Relaxed structures: Au3AgSn3

Films of Au3AgSn3 were cut with (0001), (11-20) or (10-11) faces. Each has the bulk's composition, and bare surfaces. Indices refer to the conventional cell of the ordered crystal (R-3). The in-plane lattice was held at the bulk's, and all atoms relaxed.

The (0001) surface of Au3AgSn3 (R-3), 11.5 Å film, relaxed in r2SCAN:
28
Lattice="8.107 0 0 -4.0535 7.0209 0 0 0 22.0564" pbc="T T F"
Sn 2.782 0.145 6.54
Sn 6.59 2.337 6.54
Sn 2.788 4.539 6.54
Au 1.231 2.347 6.914
Au -2.637 4.781 6.914
Au 1.406 6.914 6.914
Ag 0 0 8.135
Ag 0 4.681 8.171
Au -1.224 2.316 9.398
Au 2.66 4.803 9.398
Au -1.436 6.923 9.398
Sn 5.297 0.135 9.767
Sn 1.522 2.366 9.767
Sn 5.341 4.52 9.767
Sn -1.244 2.205 12.289
Sn 2.766 4.841 12.289
Sn -1.522 6.996 12.289
Au 5.278 0.024 12.658
Au 1.436 2.438 12.658
Au 5.447 4.559 12.658
Ag 4.054 2.34 13.921
Ag 0 4.681 13.885
Au -1.406 2.447 15.142
Au 2.637 4.58 15.142
Au -1.231 7.015 15.142
Sn 5.57 0.003 15.516
Sn 1.271 2.195 15.516
Sn 5.319 4.822 15.516

The (0001) surface of Au3AgSn3 (R-3), 11.5 Å film, relaxed in PBEsol:
28
Lattice="8.04 0 0 -4.02 6.9628 0 0 0 22.0564" pbc="T T F"
Sn 2.766 0.152 6.549
Sn 6.526 2.319 6.549
Sn 2.768 4.492 6.549
Au 1.212 2.326 6.973
Au -2.611 4.75 6.973
Au 1.4 6.849 6.973
Ag 0 0 8.148
Ag 0 4.642 8.192
Au -1.198 2.292 9.385
Au 2.634 4.78 9.385
Au -1.437 6.854 9.385
Sn 5.241 0.145 9.805
Sn 1.525 2.352 9.805
Sn 5.294 4.466 9.805
Sn -1.221 2.176 12.252
Sn 2.746 4.817 12.252
Sn -1.525 6.932 12.252
Au 5.218 0.029 12.671
Au 1.437 2.429 12.671
Au 5.406 4.504 12.671
Ag 4.02 2.321 13.908
Ag 0 4.642 13.864
Au -1.4 2.435 15.083
Au 2.611 4.533 15.083
Au -1.212 6.958 15.083
Sn 5.534 0.001 15.508
Sn 1.254 2.169 15.508
Sn 5.272 4.792 15.508

The (10-11) surface of Au3AgSn3 (R-3), 12.9 Å film, relaxed in r2SCAN:
28
Lattice="7.4556 -0.0088 0 -3.0398 6.8077 0 0 0 25.1571" pbc="T T F"
Sn 0.951 6.429 6.868
Sn 1.905 2.01 7.265
Au 2.901 4.555 7.751
Au 0.021 4.103 7.883
Ag -1.937 6.07 8.247
Sn 5.06 3.151 8.764
Au 3.462 0.909 9.373
Au 0.208 1.752 9.503
Sn 2.887 6.483 9.692
Ag 2.357 3.233 10.614
Au 4.705 4.684 11.066
Sn 1.727 0.168 11.435
Sn -0.369 3.393 11.707
Au 1.245 5.667 11.723
Au 1.778 2.037 13.434
Sn 3.391 4.311 13.45
Sn 4.335 0.728 13.722
Au 5.774 3.011 14.091
Ag 0.665 4.471 14.543
Sn 0.135 1.221 15.465
Au 2.815 5.951 15.654
Au -0.44 6.795 15.784
Sn 5.418 4.544 16.393
Ag 4.959 1.634 16.91
Au 3.002 3.601 17.274
Au 0.122 3.149 17.406
Sn 1.118 5.694 17.893
Sn 2.072 1.275 18.289

The (10-11) surface of Au3AgSn3 (R-3), 12.9 Å film, relaxed in PBEsol:
28
Lattice="7.3802 0.0002 0 -3.001 6.7425 0 0 0 25.1571" pbc="T T F"
Sn 1.017 6.242 7.013
Sn 1.974 1.836 7.318
Au 2.986 4.365 7.819
Au 0.149 3.916 8.057
Ag -1.821 5.812 8.432
Sn 5.09 2.895 8.795
Au 3.388 0.743 9.537
Au 0.299 1.548 9.553
Sn 2.895 6.293 9.742
Ag 2.338 3.149 10.608
Au 4.702 4.464 11.063
Sn 1.618 0.041 11.613
Sn -0.307 3.223 11.729
Au 1.189 5.565 11.733
Au 1.812 2.073 13.424
Sn 3.308 4.415 13.428
Sn 4.385 0.854 13.544
Au 5.68 3.174 14.094
Ag 0.663 4.488 14.549
Sn 0.106 1.344 15.415
Au 2.614 0.152 15.62
Au 2.702 6.09 15.604
Sn -2.089 4.743 16.363
Ag 4.822 1.825 16.725
Au 2.852 3.721 17.101
Au 0.016 3.273 17.338
Sn 1.027 5.801 17.839
Sn 1.985 1.395 18.144
